Computed properties of Sr3Ca3Ge10 (C2)

Sr3Ca3Ge10 was modelled from Sr3Sn5 (Cmcm) by replacing 50% of the Sr by Ca in an ordered pattern, then replacing Sn by Ge.

The geometry is from r2SCAN (our DFT code, 500 eV cutoff) under symmetry constraints. Values from the hybrid HSE06 (our DFT code), PBEsol (our DFT code) and the machine-learned potential PET-OMat-S follow a separate relaxation.

Computing times, on virtual CPUs of a shared AMD EPYC server
Method | k-points | One run
r2SCAN (our DFT code) | 5×5×3 | 2.5 min on 2 CPUs
r2SCAN (VASP) | 5×5×3 | not given
PBEsol (our DFT code) | 5×5×3 | 2.4 min on 1 CPU
HSE06 (our DFT code) | 5×5×3 | 2.3 min on 8 CPUs
HSE12s (our DFT code) | 5×5×3 | 2.3 min on 8 CPUs
PET-OMat-S | n/a | under 1 s on 1 CPU
One run is the wall time to compute the 16-atom cell from scratch, at fixed geometry with those k-points, plus any analysis of its bands, orbitals and charges, which differs between methods.

HSE06 tends to make a metal's bands too wide and its moments too large, so a GGA is often nearer to measurement. The density of states is a broadened average over interpolated bands, and can be 20% or more from the value at the Fermi level itself.

The crystal is monoclinic (C2). Its primitive cell in POSCAR format:
Sr3Ca3Ge10
1.0
4.9072 -3.9976 0.0038
4.9072 3.9976 -0.0038
0 -0.0107 9.909
Sr Ca Ge
3 3 10
Direct
0.8442 0.1558 0.2504
0.1558 0.8442 0.7496
0.2935 0.2935 0.5
0.2954 0.2954 0
0.7045 0.7045 0
0.7036 0.7036 0.5
0.4377 0.562 0.2461
0.562 0.4377 0.7539
0.8047 0.1985 0.5654
0.1985 0.8047 0.4346
0.1966 0.8024 0.0597
0.8024 0.1966 0.9403
0.4022 0.9779 0.2444
0.6043 0.0167 0.7519
0.9779 0.4022 0.7556
0.0167 0.6043 0.2481

At 0 K, PET-OMat-S finds no imaginary vibration in a supercell of 64 atoms.

Formation energy (eV/atom): r2SCAN gives −0.541, HSE06 gives −0.474, PBEsol gives −0.550, PET-OMat-S gives −0.496
Volume per atom (Å³): r2SCAN gives 24.30, HSE06 gives 24.43, PBEsol gives 23.40, PET-OMat-S gives 24.80
Bulk modulus (GPa): PET-OMat-S gives 40
Density of states within 0.4 eV of E_F (states/eV per atom): r2SCAN gives 0.35, HSE06 gives 0.32, PBEsol gives 0.36

It has no band gap in r2SCAN. It has none in HSE06 or HSE12s either.